Relaxed structures: MgS

Shear strain was applied to MgS between [110] and [001]. The strain is the decrease of the right angle between them, in hundredths of a radian. Only the atoms relaxed in the strained cells.

MgS (Fm-3m), +1.5% shear strain between [110] and [001], relaxed in PBEsol (Quantum ESPRESSO):
{"group": "C2/m", "cell": {"a": 6.301, "b": 3.664, "c": 3.664, "beta": 124.69}, "sites": [["Mg", "2a", 0, 0, 0], ["S", "2d", 0, 0.5, 0.5]]}

MgS (Fm-3m), +1.5% shear strain between [110] and [001], relaxed in PBE (GPAW):
{"group": "C2/m", "cell": {"a": 6.354, "b": 3.694, "c": 3.695, "beta": 124.69}, "sites": [["Mg", "2a", 0, 0, 0], ["S", "2d", 0, 0.5, 0.5]]}

MgS (Fm-3m), +3% shear strain between [110] and [001], relaxed in PBEsol (Quantum ESPRESSO):
{"group": "C2/m", "cell": {"a": 6.256, "b": 3.664, "c": 3.664, "beta": 124.11}, "sites": [["Mg", "2a", 0, 0, 0], ["S", "2d", 0, 0.5, 0.5]]}

MgS (Fm-3m), +3% shear strain between [110] and [001], relaxed in PBE (GPAW):
{"group": "C2/m", "cell": {"a": 6.309, "b": 3.694, "c": 3.695, "beta": 124.11}, "sites": [["Mg", "2a", 0, 0, 0], ["S", "2d", 0, 0.5, 0.5]]}

MgS (Fm-3m), +4.5% shear strain between [110] and [001], relaxed in PBEsol (Quantum ESPRESSO):
{"group": "C2/m", "cell": {"a": 6.211, "b": 3.664, "c": 3.664, "beta": 123.54}, "sites": [["Mg", "2a", 0, 0, 0], ["S", "2d", 0, 0.5, 0.5]]}

MgS (Fm-3m), +4.5% shear strain between [110] and [001], relaxed in PBE (GPAW):
{"group": "C2/m", "cell": {"a": 6.263, "b": 3.694, "c": 3.695, "beta": 123.54}, "sites": [["Mg", "2a", 0, 0, 0], ["S", "2d", 0, 0.5, 0.5]]}
